Relaxed structures from a DFT study of P on O's site in Ga2O3 (R-3c)

They can include metastable forms and reference structures, such as a clean host or a free molecule. Learned potentials proposed many of the starting structures, and made any amorphous part.

A periodic cell (Ga76O113P, charge +5), relaxed in r2SCAN:
190
Lattice="7.4783 10.0743 4.4812 12.4638 -1.4392 -4.4812 -4.9855 11.5135 -4.4812" pbc="T T T"
Ga 7.463 10.079 -8.495
O 5.702 10.163 -7.851
O 8.296 8.554 -7.782
O 8.439 11.548 -7.819
Ga 10.056 11.657 -6.562
Ga 7.51 7.141 -6.494
Ga 4.91 11.489 -6.495
O 9.204 4.453 -5.602
O 6.513 5.784 -5.595
O 11.461 5.756 -5.579
O 4.246 7.095 -5.598
O 9.188 7.113 -5.588
O 1.73 8.772 -5.588
O 6.725 8.827 -5.61
O 11.659 8.762 -5.589
O 4.02 10.074 -5.592
P 7.634 10.064 -5.598
O 6.732 11.307 -5.577
O 1.73 11.385 -5.6
O 11.664 11.39 -5.594
O 4.243 13.042 -5.587
O 9.195 13.026 -5.597
O 6.511 14.35 -5.589
O 11.474 14.384 -5.611
O 9.214 15.681 -5.586
Ga 7.463 4.314 -4.767
Ga 12.468 4.325 -4.772
Ga -0.003 8.626 -4.772
Ga 2.492 12.951 -4.768
Ga 12.468 12.955 -4.763
Ga 9.958 17.262 -4.771
Ga 4.906 8.65 -4.694
Ga 7.515 12.997 -4.693
Ga 10.053 8.484 -4.624
Ga 12.447 1.518 -4.154
Ga 9.977 5.673 -4.166
Ga 4.985 5.771 -4.184
Ga 2.44 10.088 -4.18
Ga 12.452 10.074 -4.179
Ga 4.992 14.375 -4.177
Ga 10.005 14.419 -4.174
Ga 12.391 18.662 -4.159
Ga -2.432 10.042 -4.148
O 8.426 -0.024 -3.375
O 8.226 2.989 -3.351
O 5.973 4.338 -3.351
O 10.958 4.262 -3.35
O 3.253 5.647 -3.358
O 8.245 5.594 -3.356
O 13.214 5.612 -3.352
O 0.744 7.333 -3.353
O 5.738 7.361 -3.37
O 8.435 8.599 -3.37
O 13.411 8.63 -3.352
O 10.68 9.917 -3.396
O 0.712 9.955 -3.354
O 3.204 11.645 -3.351
O 8.3 11.6 -3.397
O 6 12.928 -3.36
O 0.958 12.968 -3.351
O 10.969 12.978 -3.361
O -1.745 14.327 -3.409
O 13.234 14.268 -3.354
O 5.75 15.937 -3.351
O 10.752 15.981 -3.361
O 15.74 15.963 -3.375
O 8.464 17.263 -3.356
O 10.722 1.266 -3.335
O 13.237 3.028 -3.347
O 10.712 7.255 -3.295
O -1.508 8.607 -3.342
O 3.443 8.663 -3.333
O 5.703 9.979 -3.334
O 13.191 11.642 -3.349
O -1.782 11.669 -3.307
O 3.257 14.24 -3.347
O 8.266 14.25 -3.333
O 13.481 17.287 -3.348
O 10.69 18.581 -3.349
Ga 7.467 10.072 -2.694
Ga 7.462 7.112 -2.552
Ga 10.04 11.543 -2.555
Ga 9.954 2.845 -2.514
Ga 4.991 2.9 -2.537
Ga 14.968 2.949 -2.533
Ga -2.47 7.161 -2.526
Ga 2.467 7.196 -2.533
Ga 12.489 7.166 -2.509
Ga -0.006 11.527 -2.524
Ga 14.929 11.513 -2.522
Ga 4.912 11.558 -2.547
Ga 2.502 15.809 -2.528
Ga 7.484 15.846 -2.527
Ga 12.478 15.833 -2.525
Ga 9.924 20.139 -2.522
Ga 4.981 0.012 -1.941
Ga 2.506 4.344 -1.947
Ga 7.484 4.296 -1.934
Ga 12.448 4.301 -1.93
Ga -0.011 8.635 -1.941
Ga 4.911 8.646 -1.908
Ga 9.999 8.567 -1.866
Ga 14.927 8.637 -1.941
Ga 17.433 12.942 -1.937
Ga 2.47 12.955 -1.934
Ga 7.506 13.018 -1.901
Ga 12.47 12.968 -1.933
Ga 4.992 17.249 -1.937
Ga 0.01 17.263 -1.947
Ga 9.976 17.272 -1.934
O 6.747 8.643 -1.242
O 9.084 10.148 -1.24
O 6.62 11.422 -1.25
O 4.229 1.573 -1.123
O 1.483 2.897 -1.135
O 6.497 2.876 -1.113
O -0.766 4.152 -1.108
O 4.235 4.196 -1.118
O 9.218 4.16 -1.109
O 1.731 5.892 -1.116
O 6.718 5.916 -1.118
O 11.709 5.871 -1.107
O 16.725 5.896 -1.112
O 3.997 7.202 -1.107
O 8.962 7.171 -1.093
O 13.971 7.189 -1.109
O 1.72 8.51 -1.118
O 11.708 8.501 -1.1
O 16.687 8.476 -1.141
O 4.218 10.235 -1.086
O 14.188 10.204 -1.106
O 1.477 11.519 -1.111
O 11.451 11.487 -1.126
O 16.46 11.511 -1.12
O 4.255 12.81 -1.113
O 9.235 12.808 -1.107
O 14.191 12.82 -1.11
O 1.735 14.516 -1.109
O 6.719 14.527 -1.1
O 11.719 14.535 -1.115
O 4.001 15.826 -1.102
O 8.992 15.834 -1.122
O 1.732 17.126 -1.126
O 6.721 17.14 -1.112
O 4.241 18.854 -1.118
O 6.459 20.178 -1.098
Ga 2.518 1.504 -0.356
Ga 9.982 5.719 -0.28
Ga 4.975 5.765 -0.294
Ga 2.454 10.076 -0.285
Ga 12.462 10.065 -0.28
Ga 17.372 10.065 -0.317
Ga 4.987 14.397 -0.281
Ga 9.985 14.417 -0.291
Ga 2.512 18.636 -0.329
Ga 7.474 10.074 -0.135
Ga 5.017 2.907 0.288
Ga 7.506 7.136 0.311
Ga 2.473 7.205 0.292
Ga 12.464 7.177 0.312
Ga 4.909 11.516 0.316
Ga 14.924 11.518 0.306
Ga 10.001 11.567 0.305
Ga 2.5 15.801 0.305
Ga 7.485 15.842 0.299
O 5.755 4.478 1.118
O 8.475 5.731 1.139
O 3.498 5.798 1.129
O 10.728 7.043 1.125
O 5.779 7.13 1.129
O 8.242 8.746 1.127
O 3.215 8.772 1.116
O 13.175 8.768 1.14
O 5.942 10.076 1.128
O 10.873 10.077 1.129
O 3.206 11.383 1.135
O 8.242 11.402 1.127
O 13.182 11.382 1.121
O 5.771 13.015 1.13
O 10.735 13.108 1.13
O 3.486 14.367 1.128
O 8.474 14.409 1.114
O 5.752 15.665 1.139
Ga 4.915 8.631 1.94
Ga 7.503 13.011 1.942
Ga 9.997 8.586 1.953
Ga 7.475 10.073 2.39
O 6.619 8.723 3.503
O 9.084 9.997 3.495
O 6.747 11.498 3.505

A periodic cell (Ga76O113P, charge +4, atomic moments summing to 0.7 μB), relaxed in r2SCAN:
190
Lattice="7.4783 10.0743 4.4812 12.4638 -1.4392 -4.4812 -4.9855 11.5135 -4.4812" pbc="T T T"
Ga 7.498 10.09 -8.337
O 8.291 8.447 -7.9
O 5.683 10.175 -7.879
O 8.489 11.628 -7.901
Ga 10.047 11.657 -6.565
Ga 7.484 7.15 -6.491
Ga 4.941 11.501 -6.479
P 7.644 10.071 -5.777
O 9.202 4.458 -5.609
O 6.503 5.774 -5.598
O 11.456 5.77 -5.598
O 4.245 7.096 -5.601
O 9.181 7.119 -5.605
O 1.734 8.778 -5.602
O 6.732 8.778 -5.582
O 11.644 8.774 -5.597
O 4.024 10.077 -5.601
O 1.73 11.389 -5.609
O 11.662 11.399 -5.602
O 9.185 13.03 -5.603
O 4.237 13.054 -5.594
O 6.505 14.357 -5.599
O 11.468 14.391 -5.617
O 9.207 15.686 -5.601
O 6.703 11.334 -5.539
Ga 7.464 4.316 -4.775
Ga 12.461 4.349 -4.785
Ga 0.006 8.627 -4.786
Ga 2.491 12.952 -4.775
Ga 12.458 12.963 -4.769
Ga 9.949 17.265 -4.78
Ga 9.999 8.536 -4.652
Ga 4.946 8.656 -4.713
Ga 7.49 12.97 -4.708
Ga 12.435 1.543 -4.195
Ga 9.969 5.7 -4.184
Ga 4.985 5.775 -4.191
Ga -2.419 10.044 -4.192
Ga 2.453 10.087 -4.192
Ga 12.44 10.078 -4.188
Ga 4.986 14.38 -4.186
Ga 9.984 14.416 -4.187
Ga 12.398 18.658 -4.185
O 8.435 -0.011 -3.375
O 8.223 2.994 -3.359
O 13.231 3.044 -3.364
O 5.971 4.338 -3.357
O 10.95 4.28 -3.366
O 8.242 5.598 -3.363
O 13.209 5.626 -3.369
O 3.249 5.654 -3.365
O 0.744 7.339 -3.367
O 5.731 7.353 -3.36
O -1.508 8.612 -3.363
O 13.407 8.638 -3.361
O 10.67 9.937 -3.404
O 0.715 9.962 -3.367
O 3.204 11.648 -3.357
O 13.187 11.644 -3.356
O 5.981 12.946 -3.353
O 0.954 12.968 -3.359
O 10.961 12.983 -3.365
O 3.248 14.247 -3.355
O -1.731 14.335 -3.41
O 13.226 14.266 -3.361
O 5.748 15.945 -3.361
O 15.726 15.945 -3.376
O 10.74 15.979 -3.371
O 8.461 17.27 -3.368
O 13.461 17.277 -3.358
O 10.693 18.584 -3.362
O 10.723 1.281 -3.348
O 10.705 7.281 -3.325
O 8.451 8.576 -3.33
O 3.449 8.664 -3.347
O 5.691 9.978 -3.322
O -1.794 11.663 -3.31
O 8.283 11.657 -3.338
O 8.252 14.261 -3.349
Ga 7.473 10.074 -2.79
Ga 4.987 2.904 -2.543
Ga 9.955 2.856 -2.526
Ga 14.962 2.95 -2.545
Ga 7.452 7.11 -2.544
Ga -2.485 7.173 -2.544
Ga 2.467 7.21 -2.544
Ga 12.47 7.177 -2.531
Ga -0.015 11.529 -2.531
Ga 14.927 11.515 -2.531
Ga 4.913 11.567 -2.543
Ga 10.036 11.551 -2.545
Ga 2.5 15.818 -2.533
Ga 7.486 15.848 -2.541
Ga 12.466 15.832 -2.534
Ga 9.939 20.149 -2.535
Ga 4.983 0.017 -1.955
Ga 2.506 4.361 -1.961
Ga -0.021 8.651 -1.954
Ga 17.428 12.949 -1.951
Ga 4.993 17.245 -1.951
Ga 0.008 17.267 -1.952
Ga 7.481 4.298 -1.942
Ga 12.443 4.304 -1.946
Ga 9.98 8.572 -1.883
Ga 14.925 8.639 -1.949
Ga 4.914 8.651 -1.914
Ga 2.462 12.96 -1.941
Ga 7.505 13.012 -1.909
Ga 12.468 12.972 -1.942
Ga 9.981 17.278 -1.945
O 1.49 2.922 -1.172
O 16.676 8.485 -1.151
O 6.741 8.635 -1.237
O 9.088 10.16 -1.238
O 6.589 11.439 -1.231
O 4.252 18.843 -1.161
O 4.226 1.575 -1.13
O 6.494 2.878 -1.119
O -0.768 4.177 -1.128
O 4.234 4.204 -1.126
O 9.214 4.166 -1.119
O 1.728 5.907 -1.127
O 6.716 5.911 -1.12
O 11.703 5.876 -1.126
O 16.706 5.894 -1.125
O 3.992 7.209 -1.113
O 8.963 7.17 -1.088
O 13.962 7.193 -1.123
O 1.712 8.522 -1.13
O 11.699 8.509 -1.115
O 4.208 10.236 -1.091
O 14.186 10.207 -1.114
O 1.47 11.524 -1.118
O 11.453 11.495 -1.129
O 16.458 11.515 -1.127
O 4.24 12.817 -1.117
O 9.235 12.821 -1.097
O 14.189 12.822 -1.117
O 1.728 14.521 -1.115
O 6.719 14.531 -1.109
O 11.714 14.537 -1.122
O 4 15.824 -1.114
O 8.993 15.843 -1.134
O 1.733 17.135 -1.131
O 6.724 17.142 -1.125
O 6.471 20.176 -1.119
Ga 2.505 1.522 -0.376
Ga 9.98 5.725 -0.289
Ga 4.973 5.773 -0.297
Ga 2.452 10.083 -0.291
Ga 12.459 10.068 -0.292
Ga 17.38 10.067 -0.324
Ga 4.986 14.399 -0.292
Ga 9.981 14.424 -0.299
Ga 2.525 18.657 -0.337
Ga 7.469 10.08 -0.155
Ga 5.016 2.911 0.282
Ga 7.503 7.149 0.307
Ga 2.473 7.212 0.283
Ga 12.465 7.184 0.294
Ga 4.917 11.516 0.305
Ga 14.927 11.518 0.299
Ga 9.992 11.569 0.304
Ga 2.494 15.805 0.298
Ga 7.479 15.847 0.287
O 5.753 4.481 1.114
O 8.47 5.734 1.129
O 3.491 5.8 1.119
O 10.734 7.047 1.105
O 5.77 7.127 1.116
O 3.216 8.776 1.11
O 8.234 8.756 1.125
O 13.182 8.773 1.126
O 5.943 10.083 1.126
O 10.877 10.079 1.12
O 3.206 11.388 1.127
O 8.239 11.399 1.127
O 13.183 11.387 1.113
O 5.765 13.029 1.121
O 10.737 13.112 1.121
O 3.479 14.369 1.12
O 8.468 14.42 1.099
O 5.745 15.676 1.125
Ga 4.926 8.639 1.938
Ga 9.991 8.585 1.929
Ga 7.502 13.011 1.924
Ga 7.465 10.077 2.427
O 6.576 8.706 3.468
O 9.091 9.995 3.49
O 6.742 11.53 3.488

A periodic cell (Ga76O113P, charge +7), relaxed in r2SCAN:
190
Lattice="7.4783 10.0743 4.4812 12.4638 -1.4392 -4.4812 -4.9855 11.5135 -4.4812" pbc="T T T"
Ga 7.429 10.076 -8.251
O 5.637 10.183 -7.872
O 8.307 8.519 -7.803
O 8.457 11.549 -7.8
Ga 4.807 11.557 -6.574
Ga 10.067 11.661 -6.56
Ga 7.531 7.201 -6.479
O 6.564 11.555 -5.744
O 9.216 4.465 -5.614
O 6.518 5.824 -5.577
O 11.477 5.762 -5.603
O 4.209 7.029 -5.623
O 9.205 7.125 -5.587
O 1.761 8.749 -5.589
O 11.682 8.76 -5.584
O 6.805 9.015 -5.586
O 4.035 10.063 -5.606
O 1.755 11.371 -5.593
O 11.682 11.381 -5.601
O 9.194 13.019 -5.581
O 4.214 13.085 -5.603
O 6.467 14.446 -5.639
O 11.479 14.364 -5.607
O 9.211 15.663 -5.596
P 6.903 10.354 -4.883
Ga 7.483 4.331 -4.773
Ga 12.47 4.321 -4.803
Ga 4.811 8.544 -4.775
Ga 0.02 8.622 -4.785
Ga 12.485 12.938 -4.772
Ga 2.488 12.956 -4.77
Ga 7.477 13.146 -4.844
Ga 9.964 17.245 -4.794
Ga 10.083 8.464 -4.611
Ga 12.438 1.507 -4.168
Ga 4.995 5.747 -4.182
Ga 9.988 5.682 -4.194
Ga -2.415 10.048 -4.16
Ga 2.463 10.105 -4.182
Ga 12.488 10.062 -4.199
O 8.206 10.833 -4.201
Ga 4.968 14.389 -4.202
Ga 10.031 14.391 -4.189
Ga 12.392 18.655 -4.181
O 5.911 10.154 -3.67
O 8.387 -0.037 -3.409
O 10.674 1.312 -3.41
O 8.221 2.991 -3.366
O 13.235 3.016 -3.357
O 10.973 4.284 -3.387
O 8.263 5.565 -3.36
O 13.235 5.609 -3.371
O 3.261 5.65 -3.371
O 0.765 7.328 -3.375
O 5.733 7.413 -3.382
O -1.489 8.611 -3.357
O 13.436 8.618 -3.371
O 10.712 9.912 -3.394
O 0.743 9.951 -3.358
O 3.269 11.643 -3.353
O 6.074 12.932 -3.397
O 10.961 12.934 -3.36
O 0.98 12.955 -3.356
O 8.278 14.164 -3.355
O -1.739 14.324 -3.404
O 13.239 14.262 -3.351
O 5.761 15.918 -3.356
O 10.758 15.956 -3.382
O 15.737 15.97 -3.361
O 8.466 17.24 -3.377
O 10.691 18.558 -3.365
O 5.98 4.339 -3.348
O 10.762 7.235 -3.298
O 8.512 8.448 -3.311
O 3.51 8.687 -3.323
O 13.196 11.639 -3.349
O -1.777 11.662 -3.292
O 3.271 14.228 -3.33
O 13.48 17.315 -3.307
Ga 9.951 2.888 -2.561
Ga 14.969 2.95 -2.552
Ga 5.007 2.893 -2.525
Ga 7.466 7.047 -2.549
Ga -2.462 7.172 -2.546
Ga 2.463 7.182 -2.545
Ga 12.527 7.165 -2.524
Ga 7.665 9.919 -2.537
Ga 0.005 11.518 -2.534
Ga 14.932 11.518 -2.524
Ga 4.961 11.621 -2.52
Ga 2.507 15.795 -2.503
Ga 12.493 15.836 -2.542
Ga 7.478 15.85 -2.538
Ga 9.921 20.105 -2.534
Ga 10.247 11.478 -2.439
Ga 12.464 4.347 -1.981
Ga 0.004 8.638 -1.956
Ga 14.927 8.638 -1.95
Ga 9.951 17.239 -1.978
Ga 5.003 0.007 -1.923
Ga 2.517 4.337 -1.943
Ga 7.484 4.281 -1.932
Ga 10.036 8.459 -1.856
Ga 4.89 8.554 -1.859
Ga 2.488 12.949 -1.943
Ga 12.524 12.991 -1.931
Ga 17.437 12.957 -1.932
Ga 7.517 13.092 -1.878
Ga 0.019 17.249 -1.93
Ga 4.998 17.246 -1.924
O 6.807 11.362 -1.485
O 6.731 8.718 -1.308
O 9.137 10.124 -1.289
O 1.754 8.503 -1.151
O 16.687 8.478 -1.178
O 4.325 10.242 -1.164
O 16.464 11.502 -1.16
O 9.256 12.737 -1.18
O 8.988 15.79 -1.161
O 4.236 1.565 -1.118
O 1.493 2.889 -1.145
O 6.495 2.879 -1.103
O -0.755 4.156 -1.137
O 4.242 4.185 -1.116
O 9.207 4.175 -1.113
O 1.735 5.883 -1.13
O 6.718 5.924 -1.118
O 11.716 5.883 -1.114
O 16.727 5.888 -1.125
O 3.994 7.146 -1.104
O 13.99 7.179 -1.127
O 11.735 8.498 -1.103
O 14.194 10.207 -1.12
O 1.513 11.509 -1.126
O 11.527 11.509 -1.054
O 4.306 12.797 -1.101
O 14.22 12.833 -1.112
O 1.754 14.505 -1.103
O 6.709 14.539 -1.103
O 11.731 14.521 -1.12
O 4.009 15.825 -1.09
O 1.736 17.134 -1.106
O 6.737 17.133 -1.121
O 4.253 18.85 -1.127
O 6.491 20.169 -1.098
O 8.954 7.147 -1.043
Ga 2.519 1.492 -0.351
Ga 17.384 10.063 -0.362
Ga 4.991 5.732 -0.268
Ga 10.001 5.702 -0.268
Ga 12.497 10.042 -0.252
Ga 2.479 10.062 -0.315
Ga 4.985 14.411 -0.259
Ga 10.002 14.407 -0.303
Ga 2.535 18.653 -0.312
Ga 7.456 10.093 -0.069
Ga 5.019 2.895 0.295
Ga 2.488 7.19 0.286
Ga 12.466 7.168 0.299
Ga 14.922 11.525 0.292
Ga 2.512 15.815 0.314
Ga 7.493 15.841 0.296
Ga 7.539 7.097 0.368
Ga 4.868 11.531 0.384
Ga 10.032 11.567 0.376
O 5.764 4.469 1.13
O 3.511 5.793 1.136
O 10.734 7.035 1.127
O 5.793 7.138 1.11
O 13.182 8.748 1.143
O 3.249 8.777 1.063
O 8.231 8.755 1.127
O 5.945 10.108 1.125
O 10.891 10.059 1.116
O 3.181 11.376 1.108
O 8.256 11.396 1.12
O 13.2 11.373 1.141
O 5.801 13.005 1.098
O 10.747 13.121 1.122
O 3.494 14.365 1.123
O 8.489 14.386 1.073
O 5.763 15.664 1.135
O 8.489 5.699 1.164
Ga 4.928 8.626 1.936
Ga 7.513 13.009 1.948
Ga 10.012 8.586 1.965
Ga 7.505 10.06 2.489
O 6.599 8.711 3.51
O 9.151 9.974 3.466
O 6.767 11.513 3.507

A periodic cell (Ga76O113P, charge +6, atomic moments summing to 0.6 μB), relaxed in r2SCAN:
190
Lattice="7.4783 10.0743 4.4812 12.4638 -1.4392 -4.4812 -4.9855 11.5135 -4.4812" pbc="T T T"
Ga 7.431 10.052 -8.223
O 5.636 10.186 -7.88
O 8.304 8.487 -7.823
O 8.437 11.537 -7.822
Ga 4.809 11.565 -6.58
Ga 7.532 7.191 -6.485
Ga 9.99 11.469 -6.436
O 6.567 11.564 -5.74
O 9.216 4.468 -5.621
O 6.513 5.825 -5.576
O 11.482 5.762 -5.623
O 4.209 7.037 -5.622
O 9.203 7.107 -5.603
O 1.761 8.749 -5.603
O 11.734 8.767 -5.603
O 6.832 9.044 -5.561
O 4.033 10.064 -5.621
O 1.754 11.374 -5.608
O 11.726 11.371 -5.594
O 9.194 13.016 -5.583
O 4.21 13.093 -5.613
O 11.48 14.363 -5.601
O 6.464 14.454 -5.647
O 9.207 15.659 -5.601
Ga 7.494 4.339 -4.774
Ga 12.457 4.325 -4.807
Ga 0.024 8.621 -4.791
Ga 4.819 8.553 -4.775
Ga 9.988 8.656 -4.787
P 6.907 10.383 -4.849
Ga 12.484 12.936 -4.779
Ga 2.483 12.96 -4.778
Ga 7.479 13.154 -4.842
Ga 9.954 17.243 -4.805
Ga 12.433 1.499 -4.174
Ga 4.992 5.748 -4.182
Ga 9.992 5.757 -4.213
Ga -2.408 10.042 -4.18
Ga 2.468 10.104 -4.197
Ga 12.484 10.066 -4.203
Ga 4.963 14.399 -4.213
Ga 10.025 14.391 -4.197
Ga 12.388 18.654 -4.187
O 8.127 10.955 -4.073
O 5.874 10.152 -3.667
O 8.387 -0.032 -3.418
O 10.669 1.32 -3.415
O 8.217 2.996 -3.37
O 13.228 3.012 -3.361
O 10.961 4.316 -3.402
O 3.258 5.648 -3.37
O 8.264 5.575 -3.368
O 13.228 5.617 -3.383
O 0.766 7.324 -3.384
O 10.752 7.321 -3.381
O 5.731 7.414 -3.378
O -1.486 8.607 -3.368
O 13.445 8.625 -3.375
O 0.754 9.944 -3.377
O 10.72 9.941 -3.359
O 3.271 11.644 -3.37
O 0.99 12.947 -3.362
O 6.06 12.946 -3.394
O 10.964 12.946 -3.359
O 8.271 14.175 -3.352
O 13.238 14.268 -3.353
O 5.759 15.928 -3.369
O 10.753 15.959 -3.383
O 15.731 15.961 -3.375
O 8.459 17.244 -3.389
O 10.686 18.56 -3.375
O 5.974 4.341 -3.345
O 8.473 8.489 -3.324
O 3.507 8.683 -3.328
O -1.741 11.638 -3.348
O 13.204 11.645 -3.343
O -1.745 14.246 -3.348
O 3.269 14.234 -3.338
O 13.472 17.319 -3.301
Ga 9.952 2.908 -2.578
Ga 7.472 7.058 -2.559
Ga -2.467 7.176 -2.552
Ga 12.494 7.179 -2.563
Ga 4.999 2.892 -2.516
Ga 14.964 2.875 -2.547
Ga 2.459 7.179 -2.547
Ga 7.637 9.929 -2.494
Ga 0.013 11.509 -2.536
Ga 14.937 11.514 -2.528
Ga 4.952 11.624 -2.525
Ga 2.502 15.8 -2.514
Ga 12.487 15.836 -2.541
Ga 7.476 15.855 -2.547
Ga 9.916 20.109 -2.548
Ga 10.234 11.501 -2.433
Ga 12.469 4.351 -1.996
Ga 0.009 8.64 -1.958
Ga 14.918 8.634 -1.956
Ga 9.951 17.242 -1.987
Ga 4.995 0.01 -1.929
Ga 2.508 4.329 -1.94
Ga 7.475 4.284 -1.936
Ga 4.881 8.549 -1.858
Ga 10.038 8.486 -1.945
Ga 2.488 12.953 -1.949
Ga 12.527 12.994 -1.934
Ga 17.433 12.965 -1.933
Ga 7.499 13.093 -1.882
Ga 0.003 17.244 -1.934
Ga 4.998 17.242 -1.941
O 6.771 11.375 -1.446
O 6.714 8.715 -1.279
O 9.124 10.131 -1.267
O 1.761 8.495 -1.155
O 16.679 8.474 -1.178
O 4.317 10.239 -1.166
O 16.46 11.508 -1.164
O 9.242 12.745 -1.182
O 8.988 15.794 -1.163
O 4.227 1.567 -1.123
O 1.495 2.883 -1.137
O 6.487 2.884 -1.104
O -0.761 4.16 -1.141
O 4.228 4.176 -1.104
O 9.201 4.183 -1.123
O 1.727 5.879 -1.135
O 6.714 5.927 -1.123
O 11.704 5.893 -1.147
O 16.721 5.887 -1.128
O 3.992 7.135 -1.103
O 8.956 7.168 -1.072
O 13.979 7.176 -1.143
O 11.724 8.502 -1.118
O 14.192 10.209 -1.123
O 1.54 11.511 -1.13
O 4.299 12.801 -1.107
O 14.222 12.841 -1.111
O 1.756 14.512 -1.109
O 6.703 14.547 -1.108
O 11.728 14.525 -1.121
O 4.008 15.825 -1.103
O 1.729 17.138 -1.116
O 6.737 17.134 -1.131
O 4.255 18.842 -1.142
O 6.496 20.154 -1.125
O 11.521 11.523 -1.047
Ga 17.379 10.065 -0.373
Ga 2.519 1.486 -0.297
Ga 4.987 5.721 -0.266
Ga 9.994 5.721 -0.292
Ga 12.489 10.042 -0.263
Ga 2.48 10.059 -0.319
Ga 4.982 14.412 -0.263
Ga 9.997 14.41 -0.302
Ga 2.539 18.65 -0.321
Ga 7.463 10.093 -0.047
Ga 4.989 2.874 0.315
Ga 2.489 7.173 0.289
Ga 12.461 7.171 0.271
Ga 14.915 11.531 0.289
Ga 2.507 15.812 0.305
Ga 7.489 15.841 0.291
Ga 7.532 7.104 0.35
Ga 4.877 11.527 0.371
Ga 10.03 11.565 0.377
O 5.754 4.458 1.128
O 8.482 5.704 1.146
O 3.495 5.761 1.139
O 10.732 7.033 1.107
O 5.786 7.13 1.106
O 8.226 8.749 1.138
O 13.179 8.748 1.125
O 3.248 8.766 1.059
O 5.943 10.106 1.134
O 10.891 10.059 1.115
O 3.193 11.373 1.111
O 8.259 11.396 1.132
O 13.195 11.377 1.137
O 5.799 13.01 1.086
O 10.74 13.123 1.12
O 3.493 14.365 1.117
O 8.481 14.384 1.073
O 5.758 15.668 1.128
Ga 4.926 8.623 1.931
Ga 10.014 8.581 1.949
Ga 7.505 13.004 1.955
Ga 7.505 10.065 2.506
O 6.593 8.71 3.512
O 9.148 9.97 3.471
O 6.747 11.535 3.475
